Relaxed structures: MnBi

Films of MnBi with (11-20) faces were cut to different thicknesses. Each has the bulk's composition, and bare surfaces. The in-plane lattice was held at the bulk's, and all atoms relaxed.

The (11-20) surface of MnBi (P63/mmc), 4.3 Å film, spin-polarized, relaxed in PBE (GPAW):
8
Lattice="5.738 0 0 0 7.4529 0 0 0 15.1515" pbc="T T F"
Bi 1.435 1.863 6.136
Bi 4.304 5.59 6.136
Mn 0 0 7.576
Mn 2.869 0 7.576
Mn 0 3.726 7.576
Mn 2.869 3.726 7.576
Bi 4.304 1.863 9.016
Bi 1.435 5.59 9.016

The (11-20) surface of MnBi (P63/mmc), 6.5 Å film, spin-polarized, relaxed in PBE (GPAW):
12
Lattice="5.738 0 0 0 7.4529 0 0 0 17.303" pbc="T T F"
Bi 1.435 1.241 6.483
Bi 4.304 6.212 6.483
Mn 0 3.726 6.63
Mn 2.869 3.726 6.63
Mn 0 0 8.651
Mn 2.869 0 8.651
Bi 4.304 2.38 8.651
Bi 1.435 5.073 8.651
Mn 0 3.726 10.673
Mn 2.869 3.726 10.673
Bi 1.435 1.241 10.82
Bi 4.304 6.212 10.82

The (11-20) surface of MnBi (P63/mmc), 8.6 Å film, spin-polarized, relaxed in PBE (GPAW):
16
Lattice="5.738 0 0 0 7.4529 0 0 0 19.4544" pbc="T T F"
Bi 1.435 1.331 6.403
Bi 4.304 6.122 6.403
Mn 0 3.726 6.769
Mn 2.869 3.726 6.769
Mn 0 0 8.451
Mn 2.869 0 8.451
Bi 4.304 2.44 8.821
Bi 1.435 5.013 8.821
Bi 1.435 1.287 10.634
Bi 4.304 6.166 10.634
Mn 0 3.726 11.004
Mn 2.869 3.726 11.004
Mn 0 0 12.686
Mn 2.869 0 12.686
Bi 4.304 2.395 13.052
Bi 1.435 5.058 13.052
